Relaxed structures: I8BrCl3

Biaxial strain was applied to I8BrCl3 in the (100) plane. Positive strain is tensile. Indices refer to the conventional cell of the ordered crystal (P1). The atoms and the rest of the lattice relaxed, so that the only stress is the imposed one.

I8BrCl3 (P1), -0.75% biaxial strain in the (100) plane, relaxed in r2SCAN+D3(BJ):
12
Lattice="-1.494 1.1514 7.0109 0.4334 -7.2343 -0.0076 9.513 -0.1369 -0.0977" pbc="T T T"
I 0.418 -7.18 0.076
Br 4.252 -2.017 0.408
Cl 1.855 -4.997 0.55
I 5.822 -5.56 0.886
I 2.736 -1.388 2.345
I 7.626 -5.646 3.122
I 8.881 -3.118 3.531
Cl 3.793 -5.039 3.935
Cl 0.712 -0.793 4.202
I 4.807 -1.342 4.488
I 2.282 -4.45 5.709
I 6.671 -1.42 6.698

I8BrCl3 (P1), -0.75% biaxial strain in the (100) plane, relaxed in rVV10:
12
Lattice="-1.4227 1.1024 6.8949 0.3333 -7.0582 -0.0028 9.5528 0.0004 -0.0124" pbc="T T T"
I 0.313 -7.012 0.148
Br 4.257 -1.913 0.261
Cl 1.778 -4.761 0.579
I 5.836 -5.391 0.916
I 2.769 -1.289 2.292
I 7.564 -5.471 3.299
I 8.9 -2.915 3.618
Cl 3.77 -4.88 3.721
Cl 0.696 -0.658 4.17
I 4.903 -1.291 4.456
I 2.297 -4.295 5.59
I 6.71 -1.366 6.818

I8BrCl3 (P1), -0.75% biaxial strain in the (100) plane, relaxed in HSE06+D3(BJ):
12
Lattice="-1.4626 1.1055 6.8938 0.3814 -7.066 0.0031 9.3743 -0.0735 -0.0925" pbc="T T T"
I 9.729 -7.033 -0.009
Br 4.194 -1.968 0.397
Cl 1.751 -4.842 0.553
I 5.739 -5.431 0.896
I 2.693 -1.357 2.299
I 7.494 -5.494 3.079
I 8.714 -2.943 3.482
Cl 3.731 -4.925 3.853
Cl 0.631 -0.75 4.159
I 4.765 -1.315 4.446
I 2.227 -4.355 5.588
I 6.58 -1.363 6.604

I8BrCl3 (P1), -1.5% biaxial strain in the (100) plane, relaxed in r2SCAN+D3(BJ):
12
Lattice="-1.4922 1.139 7.0561 0.43 -7.1797 -0.0043 9.4418 -0.1355 -0.1077" pbc="T T T"
I 9.85 -7.263 -0.027
Br 4.216 -2.006 0.407
Cl 1.837 -4.935 0.554
I 5.778 -5.526 0.89
I 2.716 -1.368 2.354
I 7.565 -5.616 3.14
I 8.811 -3.088 3.542
Cl 3.748 -5.015 3.97
Cl 0.715 -0.761 4.221
I 4.773 -1.35 4.506
I 2.251 -4.413 5.753
I 6.616 -1.438 6.733

I8BrCl3 (P1), -1.5% biaxial strain in the (100) plane, relaxed in rVV10:
12
Lattice="-1.418 1.1006 6.9457 0.3307 -7.0049 -0.01 9.4812 0.0006 -0.02" pbc="T T T"
I 0.305 -6.963 0.14
Br 4.22 -1.9 0.257
Cl 1.764 -4.703 0.582
I 5.788 -5.355 0.917
I 2.752 -1.268 2.3
I 7.501 -5.434 3.313
I 8.833 -2.883 3.626
Cl 3.722 -4.848 3.758
Cl 0.709 -0.625 4.187
I 4.869 -1.292 4.473
I 2.266 -4.249 5.637
I 6.657 -1.375 6.852

I8BrCl3 (P1), -1.5% biaxial strain in the (100) plane, relaxed in HSE06+D3(BJ):
12
Lattice="-1.4556 1.1016 6.9374 0.3784 -7.0126 -0.0017 9.3041 -0.0726 -0.0953" pbc="T T T"
I 9.649 -6.986 -0.016
Br 4.16 -1.952 0.395
Cl 1.734 -4.786 0.558
I 5.691 -5.393 0.899
I 2.675 -1.334 2.308
I 7.439 -5.46 3.091
I 8.65 -2.914 3.493
Cl 3.69 -4.892 3.889
Cl 0.641 -0.718 4.178
I 4.731 -1.314 4.462
I 2.199 -4.311 5.633
I 6.532 -1.375 6.635

I8BrCl3 (P1), -2.25% biaxial strain in the (100) plane, relaxed in r2SCAN+D3(BJ):
12
Lattice="-1.4864 1.131 7.1002 0.4268 -7.125 -0.0051 9.37 -0.1344 -0.1131" pbc="T T T"
I 9.77 -7.21 -0.034
Br 4.18 -1.992 0.409
Cl 1.819 -4.874 0.557
I 5.735 -5.491 0.892
I 2.695 -1.345 2.366
I 7.508 -5.588 3.153
I 8.742 -3.059 3.555
Cl 3.708 -4.984 4.004
Cl 0.716 -0.729 4.243
I 4.739 -1.351 4.526
I 2.223 -4.371 5.794
I 6.565 -1.453 6.767

I8BrCl3 (P1), -2.25% biaxial strain in the (100) plane, relaxed in rVV10:
12
Lattice="-1.4137 1.0961 6.9976 0.3281 -6.9515 -0.014 9.4091 0.0006 -0.0287" pbc="T T T"
I 0.3 -6.912 0.133
Br 4.178 -1.888 0.264
Cl 1.757 -4.647 0.58
I 5.745 -5.323 0.913
I 2.729 -1.247 2.316
I 7.439 -5.405 3.325
I 8.763 -2.856 3.636
Cl 3.679 -4.812 3.787
Cl 0.715 -0.595 4.215
I 4.83 -1.289 4.497
I 2.24 -4.206 5.677
I 6.599 -1.383 6.892

I8BrCl3 (P1), -2.25% biaxial strain in the (100) plane, relaxed in HSE06+D3(BJ):
12
Lattice="-1.4483 1.096 6.9844 0.3756 -6.9592 -0.0046 9.2332 -0.0721 -0.0987" pbc="T T T"
I 9.572 -6.938 -0.025
Br 4.124 -1.937 0.403
Cl 1.722 -4.731 0.562
I 5.646 -5.357 0.898
I 2.653 -1.311 2.325
I 7.385 -5.433 3.099
I 8.583 -2.89 3.506
Cl 3.653 -4.855 3.923
Cl 0.645 -0.691 4.206
I 4.693 -1.31 4.484
I 2.174 -4.267 5.676
I 6.483 -1.386 6.669

I8BrCl3 (P1), -2.25% biaxial strain in the (100) plane, other dimensions held, relaxed in r2SCAN+D3(BJ):
12
Lattice="-1.469 1.1299 6.9717 0.4267 -7.1251 -0.0035 9.3698 -0.1346 -0.0913" pbc="T T T"
I 0.402 -7.064 0.099
Br 4.191 -2.001 0.377
Cl 1.821 -4.864 0.562
I 5.747 -5.5 0.879
I 2.695 -1.354 2.321
I 7.515 -5.593 3.142
I 8.74 -3.059 3.534
Cl 3.725 -4.988 3.882
Cl 0.701 -0.723 4.189
I 4.755 -1.355 4.46
I 2.241 -4.376 5.668
I 6.584 -1.444 6.697

I8BrCl3 (P1), -2.25% biaxial strain in the (100) plane, other dimensions held, relaxed in rVV10:
12
Lattice="-1.3933 1.083 6.8438 0.3281 -6.9515 0.0003 9.4091 0.0006 -0.0006" pbc="T T T"
I 0.294 -6.9 0.173
Br 4.207 -1.893 0.217
Cl 1.74 -4.633 0.607
I 5.757 -5.33 0.916
I 2.735 -1.263 2.252
I 7.441 -5.406 3.33
I 8.769 -2.857 3.616
Cl 3.701 -4.833 3.677
Cl 0.702 -0.591 4.142
I 4.863 -1.312 4.403
I 2.251 -4.225 5.553
I 6.622 -1.389 6.803

I8BrCl3 (P1), -2.25% biaxial strain in the (100) plane, other dimensions held, relaxed in HSE06+D3(BJ):
12
Lattice="-1.4388 1.0779 6.849 0.3755 -6.9592 0.0139 9.2332 -0.072 -0.087" pbc="T T T"
I 9.569 -6.927 0.029
Br 4.141 -1.945 0.35
Cl 1.717 -4.718 0.584
I 5.652 -5.365 0.903
I 2.659 -1.328 2.262
I 7.378 -5.436 3.11
I 8.585 -2.892 3.479
Cl 3.658 -4.881 3.817
Cl 0.641 -0.687 4.134
I 4.712 -1.334 4.401
I 2.178 -4.288 5.563
I 6.492 -1.397 6.591
